Relaxed structures: Nb5Cr

In Nb5Cr, every Cr atom was replaced by Mn, Mo or W. Each began in the structure of Nb5Cr, and the atoms and the lattice relaxed within its symmetry.

Nb5Cr (Cmmm), relaxed in optB88-vdW (SIESTA):
{"group": "Cmmm", "cell": {"a": 4.691, "b": 13.445, "c": 3.241}, "sites": [["Cr", "2c", 0, 0.5, 0.5], ["Nb", "2a", 0, 0, 0], ["Nb", "4i", 0, 0.3431, 0], ["Nb", "4j", 0, 0.1654, 0.5]]}

Nb5Mn (Cmmm), relaxed in PBEsol (VASP):
{"group": "Cmmm", "cell": {"a": 4.592, "b": 13.357, "c": 3.183}, "sites": [["Mn", "2c", 0, 0.5, 0.5], ["Nb", "2a", 0, 0, 0], ["Nb", "4i", 0, 0.3428, 0], ["Nb", "4j", 0, 0.1654, 0.5]]}

Nb5Mn (Cmmm), relaxed in TM (VASP):
{"group": "Cmmm", "cell": {"a": 4.605, "b": 13.518, "c": 3.197}, "sites": [["Mn", "2c", 0, 0.5, 0.5], ["Nb", "2a", 0, 0, 0], ["Nb", "4i", 0, 0.3435, 0], ["Nb", "4j", 0, 0.1659, 0.5]]}

Nb5Mn (Cmmm), relaxed in optB88-vdW (SIESTA):
{"group": "Cmmm", "cell": {"a": 4.641, "b": 13.519, "c": 3.224}, "sites": [["Mn", "2c", 0, 0.5, 0.5], ["Nb", "2a", 0, 0, 0], ["Nb", "4i", 0, 0.3427, 0], ["Nb", "4j", 0, 0.1655, 0.5]]}

Nb5Mo (Cmmm), relaxed in PBEsol (VASP):
{"group": "Cmmm", "cell": {"a": 4.575, "b": 13.807, "c": 3.241}, "sites": [["Mo", "2c", 0, 0.5, 0.5], ["Nb", "2a", 0, 0, 0], ["Nb", "4i", 0, 0.3377, 0], ["Nb", "4j", 0, 0.1672, 0.5]]}

Nb5Mo (Cmmm), relaxed in TM (VASP):
{"group": "Cmmm", "cell": {"a": 4.615, "b": 13.872, "c": 3.26}, "sites": [["Mo", "2c", 0, 0.5, 0.5], ["Nb", "2a", 0, 0, 0], ["Nb", "4i", 0, 0.338, 0], ["Nb", "4j", 0, 0.1675, 0.5]]}

Nb5Mo (Cmmm), relaxed in optB88-vdW (SIESTA):
{"group": "Cmmm", "cell": {"a": 4.627, "b": 13.965, "c": 3.279}, "sites": [["Mo", "2c", 0, 0.5, 0.5], ["Nb", "2a", 0, 0, 0], ["Nb", "4i", 0, 0.3377, 0], ["Nb", "4j", 0, 0.1672, 0.5]]}

Nb5W (Cmmm), relaxed in r2SCAN (VASP):
{"group": "Cmmm", "cell": {"a": 4.646, "b": 13.904, "c": 3.266}, "sites": [["Nb", "2a", 0, 0, 0], ["Nb", "4i", 0, 0.3372, 0], ["Nb", "4j", 0, 0.1663, 0.5], ["W", "2c", 0, 0.5, 0.5]]}

Nb5W (Cmmm), relaxed in PBEsol (VASP):
{"group": "Cmmm", "cell": {"a": 4.585, "b": 13.822, "c": 3.241}, "sites": [["Nb", "2a", 0, 0, 0], ["Nb", "4i", 0, 0.3365, 0], ["Nb", "4j", 0, 0.1662, 0.5], ["W", "2c", 0, 0.5, 0.5]]}

Nb5W (Cmmm), relaxed in TM (VASP):
{"group": "Cmmm", "cell": {"a": 4.625, "b": 13.881, "c": 3.258}, "sites": [["Nb", "2a", 0, 0, 0], ["Nb", "4i", 0, 0.3369, 0], ["Nb", "4j", 0, 0.1662, 0.5], ["W", "2c", 0, 0.5, 0.5]]}

Nb5W (Cmmm), relaxed in optB88-vdW (SIESTA):
{"group": "Cmmm", "cell": {"a": 4.633, "b": 13.985, "c": 3.279}, "sites": [["Nb", "2a", 0, 0, 0], ["Nb", "4i", 0, 0.3367, 0], ["Nb", "4j", 0, 0.1663, 0.5], ["W", "2c", 0, 0.5, 0.5]]}
